Computed properties of Zn3Cd3S2Se2Te2 (Pc)

This crystal was derived from Zn3SSeTe (Cm; itself made from ZnSe by substitution) by making a 2 + 2 superlattice of Zn and Cd (010) planes (on the ordered crystal's own axes).

Method
Structure relaxed by PBE in the program VASP. Also run on that structure: the hybrid HSE06 (VASP). Relaxed separately: the machine-learned potential PET-OMat-S.

Computing times, on virtual CPUs of a shared server
Method | k-points | One run
PBE (VASP) | 4×3×2 | 4.9 min on 8 CPUs
HSE06 (VASP) | 2×2×1 | 6.3 min on 16 CPUs
PET-OMat-S | n/a | under 1 s on 1 CPU
One run is the wall time to compute the 24-atom cell from scratch, at fixed geometry with those k-points, plus any analysis of its bands, orbitals and charges, which differs between methods.

Spin-orbit coupling is left out of the properties listed below, though the crystal holds Te. The formation energy's elemental references include the S8 molecule.

Structure
data_Zn3Cd3S2Se2Te2
_symmetry_space_group_name_H-M 'Pc'
_symmetry_Int_Tables_number 7
_cell_length_a 5.993
_cell_length_b 8.544
_cell_length_c 14.062
_cell_angle_alpha 90
_cell_angle_beta 115.19
_cell_angle_gamma 90
loop_
_atom_site_label
_atom_site_fract_x
_atom_site_fract_y
_atom_site_fract_z
S1 0.557 0.3601 0.3298
S2 0.5972 0.1092 0.8322
Cd1 0.9635 0.3604 0.4953
Zn1 0.9666 0.113 0.9927
Cd2 0.3524 0.6321 0.327
Zn2 0.3523 0.1189 0.3245
Cd3 0.6847 0.364 0.1775
Zn3 0.6874 0.1157 0.6827
Se1 0.8988 0.6383 0.1714
Se2 0.9387 0.1096 0.1681
Te1 0.2263 0.6345 0.4989
Te2 0.2749 0.1125 0.4998

Properties
Band gap (eV): PBE gives 0.64, HSE06 gives 1.57
Formation energy (eV/atom): PBE gives −0.582, PET-OMat-S gives −0.591
Volume per atom (Å³): PBE gives 27.15, PET-OMat-S gives 27.22
Bulk modulus (GPa): PET-OMat-S gives 47

In PBE the gap is direct in this ordered cell.

Stability
At 0 K, PET-OMat-S finds no imaginary vibration in a supercell of 48 atoms.